Relaxed structures: PtZn

Films of PtZn with (110) faces were cut to different thicknesses. Each has the bulk's composition, and bare surfaces. The in-plane lattice was held at the bulk's, and all atoms relaxed.

The (110) surface of PtZn (P4/mmm), 8.1 Å film, relaxed in PBE (VASP):
8
Lattice="4.0656 0 0 0 3.5387 0 0 0 19.0984" pbc="T T F"
Zn 0 1.769 6.405
Pt 2.033 0 6.604
Pt 0 0 8.535
Zn 2.033 1.769 8.546
Pt 2.033 0 10.563
Zn 0 1.769 10.553
Pt 0 0 12.495
Zn 2.033 1.769 12.693

The (110) surface of PtZn (P4/mmm), 12.2 Å film, relaxed in PBE (VASP):
12
Lattice="4.0656 0 0 0 3.5387 0 0 0 23.164" pbc="T T F"
Zn 0 1.769 6.402
Pt 2.033 0 6.611
Pt 0 0 8.537
Zn 2.033 1.769 8.544
Pt 2.033 0 10.561
Zn 0 1.769 10.568
Pt 0 0 12.603
Zn 2.033 1.769 12.596
Pt 2.033 0 14.627
Zn 0 1.769 14.62
Pt 0 0 16.553
Zn 2.033 1.769 16.762
